Relaxed structures: Pb2FeNbO6

In Pb2FeNbO6, the spins of the Fe atoms were started parallel, alternating in sign from one plane of Fe to the next, or absent. Indices refer to the conventional cell of the ordered crystal (Pmm2). The atoms, the lattice and the sizes of the moments relaxed in each state.

Pb2FeNbO6 (Pmm2), spins ferromagnetic, relaxed in PBEsol (VASP):
{"group": "Pmm2", "cell": {"a": 3.941, "b": 7.905, "c": 3.973}, "sites": [["Fe", "1d", 0.5, 0.5, 0.4609], ["Nb", "1c", 0.5, 0, 0.4483], ["O", "1a", 0, 0, 0.4913], ["O", "1b", 0, 0.5, 0.471], ["O", "1c", 0.5, 0, 0.9713], ["O", "1d", 0.5, 0.5, 0.965], ["O", "2h", 0.5, 0.2494, 0.4747], ["Pb", "2g", 0, 0.2821, 0.9312]]}

Pb2FeNbO6 (Pmm2), spins ferromagnetic, relaxed in LDA+U (GPAW) (doubtful):
{"group": "Pmm2", "cell": {"a": 3.908, "b": 7.888, "c": 4.076}, "sites": [["Fe", "1d", 0.5, 0.5, 0.4382], ["Nb", "1c", 0.5, 0, 0.4296], ["O", "1a", 0, 0, 0.5027], ["O", "1b", 0, 0.5, 0.4978], ["O", "1c", 0.5, 0, 0.987], ["O", "1d", 0.5, 0.5, 0.9701], ["O", "2h", 0.5, 0.2439, 0.5029], ["Pb", "2g", 0, 0.2796, 0.8943]]}

Pb2FeNbO6 (Pmm2), spins alternating (001) planes, relaxed in PBEsol (VASP):
{"group": "Pmm2", "cell": {"a": 3.922, "b": 8.021, "c": 4.038}, "sites": [["Fe", "1d", 0.5, 0.5, 0.4459], ["Nb", "1c", 0.5, 0, 0.4398], ["O", "1a", 0, 0, 0.503], ["O", "1b", 0, 0.5, 0.4759], ["O", "1c", 0.5, 0, 0.981], ["O", "1d", 0.5, 0.5, 0.9693], ["O", "2h", 0.5, 0.2445, 0.4987], ["Pb", "2g", 0, 0.2802, 0.9036]]}

Pb2FeNbO6 (Pmm2), spins alternating (010) planes, relaxed in PBEsol (VASP):
{"group": "Pmm2", "cell": {"a": 3.92, "b": 16.128, "c": 3.978}, "sites": [["Fe", "1c", 0.5, 0, 0.4558], ["Fe", "1d", 0.5, 0.5, 0.4576], ["Nb", "2h", 0.5, 0.2504, 0.4458], ["O", "1a", 0, 0, 0.4711], ["O", "1b", 0, 0.5, 0.4724], ["O", "1c", 0.5, 0, 0.9641], ["O", "1d", 0.5, 0.5, 0.9658], ["O", "2g", 0, 0.2505, 0.5001], ["O", "2h", 0.5, 0.1282, 0.4865], ["O", "2h", 0.5, 0.2505, 0.976], ["O", "2h", 0.5, 0.3728, 0.4863], ["Pb", "2g", 0, 0.1095, 0.9145], ["Pb", "2g", 0, 0.3906, 0.9169]]}

Pb2FeNbO6 (Pmm2), spins alternating (100) planes, relaxed in PBEsol (VASP):
{"group": "Pmm2", "cell": {"a": 3.889, "b": 7.929, "c": 4.246}, "sites": [["Fe", "1d", 0.5, 0.5, 0.5794], ["Nb", "1c", 0.5, 0, 0.5751], ["O", "1a", 0, 0, 0.4904], ["O", "1b", 0, 0.5, 0.4972], ["O", "1c", 0.5, 0, 0.0053], ["O", "1d", 0.5, 0.5, 0.0169], ["O", "2h", 0.5, 0.2445, 0.4926], ["Pb", "2g", 0, 0.2795, 0.1155]]}

Pb2FeNbO6 (Pmm2), no spin, relaxed in PBEsol (VASP):
{"group": "Pmm2", "cell": {"a": 3.926, "b": 7.767, "c": 3.953}, "sites": [["Fe", "1d", 0.5, 0.5, 0.4593], ["Nb", "1c", 0.5, 0, 0.4507], ["O", "1a", 0, 0, 0.4868], ["O", "1b", 0, 0.5, 0.4764], ["O", "1c", 0.5, 0, 0.9669], ["O", "1d", 0.5, 0.5, 0.9641], ["O", "2h", 0.5, 0.2545, 0.465], ["Pb", "2g", 0, 0.2834, 0.9426]]}

Pb2FeNbO6 (Pmm2), no spin, relaxed in LDA+U (GPAW):
{"group": "Pmm2", "cell": {"a": 3.873, "b": 7.716, "c": 3.923}, "sites": [["Fe", "1d", 0.5, 0.5, 0.4621], ["Nb", "1c", 0.5, 0, 0.4438], ["O", "1a", 0, 0, 0.4946], ["O", "1b", 0, 0.5, 0.472], ["O", "1c", 0.5, 0, 0.9706], ["O", "1d", 0.5, 0.5, 0.9631], ["O", "2h", 0.5, 0.2532, 0.4684], ["Pb", "2g", 0, 0.2863, 0.9383]]}
